Relaxed structures: BaCaCdSb2

One point defect at a time was put into BaCaCdSb2: Sb-on-Cd antisite; Ba vacancy; Cd interstitial. The perfect cell has 30 atoms. Its lattice was held, and the atoms relaxed.

A neutral Sb-on-Cd antisite in BaCaCdSb2 (Cmc21), 30-atom cell, spin-polarized, relaxed in r2SCAN:
30
Lattice="4.7543 0 -7.4809 -7.1314 9.408 0 7.1314 9.408 0" pbc="T T T"
Sb 4.756 3.107 -7.365
Sb 0.019 8.318 -7.353
Sb 9.489 8.322 -7.359
Sb 2.372 12.562 -7.371
Sb 7.134 12.559 -7.315
Sb 4.747 8.394 -7.223
Cd 0.01 11.202 -6.499
Cd 9.511 11.182 -6.489
Cd 4.74 11.253 -6.429
Ca -2.36 9.015 -5.243
Ca 2.333 9.009 -5.197
Ca 7.149 9.049 -5.214
Ba 4.818 3.686 -3.781
Sb 2.538 6.193 -3.778
Ba 2.314 13.112 -3.78
Sb 4.609 15.624 -3.765
Ba 0.006 3.702 -3.712
Sb 2.397 1.103 -3.603
Sb 4.733 10.526 -3.574
Sb -0.002 10.583 -3.619
Sb -0.003 15.728 -3.618
Cd 4.768 7.669 -2.753
Cd 2.357 17.076 -2.752
Sb 0.015 7.283 -2.616
Ca -2.352 9.845 -1.481
Ca 7.132 9.801 -1.491
Ca 2.347 9.867 -1.466
Ba -2.346 5.674 -0.055
Ba 2.351 5.694 -0.039
Ba -0.005 15.102 -0.038

A neutral Sb-on-Cd antisite in BaCaCdSb2 (Cmc21), 30-atom cell, spin-polarized, relaxed in PBEsol:
30
Lattice="4.7123 0 -7.3418 -7.0684 9.2353 0 7.0684 9.2353 0" pbc="T T T"
Sb 4.709 3.074 -7.246
Sb 0.009 8.146 -7.182
Sb 9.417 8.142 -7.188
Sb 2.356 12.333 -7.25
Sb 7.069 12.321 -7.195
Sb 4.703 8.172 -7.065
Cd 0.003 11.011 -6.374
Cd 9.435 10.981 -6.369
Cd 4.697 11.032 -6.331
Ca -2.336 8.874 -5.131
Ca 2.3 8.875 -5.099
Ca 7.096 8.915 -5.121
Ba 4.771 3.624 -3.728
Ba 0.005 3.653 -3.653
Sb 2.521 6.084 -3.699
Ba 2.297 12.87 -3.723
Sb 4.559 15.335 -3.677
Sb 0 15.425 -3.582
Sb 2.373 1.11 -3.504
Sb 4.698 10.345 -3.5
Sb -0.003 10.445 -3.519
Cd 4.743 7.519 -2.699
Cd 2.32 16.76 -2.697
Sb 0.013 7.182 -2.575
Ca -2.341 9.632 -1.456
Ca 7.067 9.607 -1.458
Ca 2.338 9.644 -1.447
Ba -2.345 5.556 -0.066
Ba 2.347 5.575 -0.055
Ba -0.002 14.815 -0.062

A neutral Ba vacancy in BaCaCdSb2 (Cmc21), 30-atom cell, relaxed in r2SCAN:
29
Lattice="4.7543 0 -7.4809 -7.1314 9.408 0 7.1314 9.408 0" pbc="T T T"
Ba 2.361 5.615 -7.453
Sb -0.025 8.331 -7.352
Sb 4.753 8.276 -7.361
Sb 9.536 8.286 -7.375
Ba 4.805 15.075 -7.386
Sb 2.392 12.464 -7.342
Sb 4.736 3.085 -7.097
Cd 0.016 11.158 -6.451
Cd 4.808 11.156 -6.524
Cd 9.433 11.164 -6.455
Ca 2.389 9.047 -5.278
Ca -2.411 9.102 -5.261
Ca 7.15 9.042 -5.246
Sb 4.773 10.5 -3.665
Ba 2.467 13.138 -3.714
Sb 2.342 1.118 -3.595
Ba 4.683 3.746 -3.62
Sb -2.382 6.373 -3.564
Sb 2.373 6.356 -3.607
Sb 0.014 10.532 -3.582
Sb 0.013 15.682 -3.593
Cd 0.001 7.64 -2.784
Cd 4.783 7.677 -2.811
Cd 2.35 17.113 -2.796
Ca 2.412 9.669 -1.578
Ca -2.395 9.709 -1.547
Ca 7.106 10.011 -1.545
Ba 2.338 5.621 -0.056
Sb 2.378 12.421 -0.057

A neutral Ba vacancy in BaCaCdSb2 (Cmc21), 30-atom cell, relaxed in PBEsol:
29
Lattice="4.7123 0 -7.3418 -7.0684 9.2353 0 7.0684 9.2353 0" pbc="T T T"
Ba 2.339 5.505 -7.328
Ba 4.763 14.788 -7.262
Sb -0.023 8.149 -7.185
Sb 4.712 8.098 -7.193
Sb 9.45 8.1 -7.208
Sb 2.37 12.245 -7.221
Sb 4.694 3.035 -6.999
Cd 4.758 10.949 -6.407
Cd 0.014 10.957 -6.334
Cd 9.359 10.953 -6.349
Ca 2.367 8.913 -5.173
Ca -2.387 8.956 -5.152
Ca 7.085 8.913 -5.145
Ba 2.433 12.913 -3.665
Ba 4.652 3.692 -3.573
Sb 2.344 6.223 -3.563
Sb 4.732 10.348 -3.563
Sb 2.32 1.137 -3.501
Sb -2.352 6.236 -3.509
Sb 0.016 10.376 -3.48
Sb 0.012 15.393 -3.537
Cd 4.732 7.534 -2.767
Cd 2.338 16.797 -2.751
Cd 0.003 7.511 -2.735
Ca -2.377 9.508 -1.514
Ca 2.392 9.465 -1.542
Ca 7.047 9.761 -1.505
Ba 2.318 5.509 -0.072
Sb 2.355 12.198 -0.065

A neutral Cd interstitial in BaCaCdSb2 (Cmc21), 30-atom cell, relaxed in r2SCAN:
31
Lattice="4.7543 0 -7.4809 -7.1314 9.408 0 7.1314 9.408 0" pbc="T T T"
Ba 2.392 5.724 -7.458
Ba 7.134 5.823 -7.473
Sb 4.739 3.115 -7.36
Sb 4.758 8.353 -7.379
Sb 7.135 12.561 -7.403
Sb -0.009 8.311 -7.339
Sb 9.513 8.34 -7.339
Sb 2.381 12.495 -7.321
Cd 4.808 11.196 -6.476
Cd 9.476 11.197 -6.524
Cd -0.026 11.156 -6.367
Ca 2.401 9.125 -5.275
Ca -2.359 8.992 -5.242
Ca 7.092 8.988 -5.242
Ba -0.01 3.796 -3.837
Ba 4.766 3.791 -3.82
Sb 2.367 0.961 -3.677
Sb 2.388 6.404 -3.749
Ba 2.381 13.15 -3.742
Sb -2.372 6.303 -3.591
Sb -0.01 10.539 -3.569
Sb 4.777 10.538 -3.603
Sb -0.011 15.704 -3.593
Cd 0.031 7.643 -2.775
Cd 4.734 7.652 -2.752
Cd 2.37 16.982 -2.706
Cd 2.377 3.06 -1.681
Ca -2.36 9.751 -1.518
Ca 2.396 9.824 -1.524
Ca 7.096 9.758 -1.51
Ba -0.022 15.094 -0.016

A neutral Cd interstitial in BaCaCdSb2 (Cmc21), 30-atom cell, relaxed in PBEsol:
31
Lattice="4.7123 0 -7.3418 -7.0684 9.2353 0 7.0684 9.2353 0" pbc="T T T"
Ba 2.373 5.611 -7.338
Ba 7.07 5.733 -7.303
Sb 7.062 12.35 -7.294
Sb 4.717 3.088 -7.25
Sb 0 8.135 -7.168
Sb 4.701 8.187 -7.21
Sb 9.437 8.178 -7.169
Sb 2.349 12.306 -7.214
Cd 4.751 11.008 -6.364
Cd 9.393 11.014 -6.441
Cd -0.014 10.958 -6.244
Ca 2.38 8.95 -5.155
Ca 7.019 8.86 -5.151
Ca -2.327 8.852 -5.145
Ba -0.026 3.721 -3.799
Ba 4.748 3.712 -3.766
Sb 2.367 6.228 -3.654
Ba 2.355 12.912 -3.689
Sb 2.348 0.961 -3.622
Sb -2.355 6.171 -3.545
Sb -0.004 10.352 -3.463
Sb 4.725 10.359 -3.507
Sb -0.007 15.415 -3.544
Cd 0.025 7.481 -2.714
Cd 4.692 7.494 -2.688
Cd 2.354 16.658 -2.647
Cd 2.355 3.001 -1.656
Ca -2.356 9.557 -1.483
Ca 2.373 9.617 -1.485
Ca 7.05 9.559 -1.485
Ba -0.022 14.825 -0.029
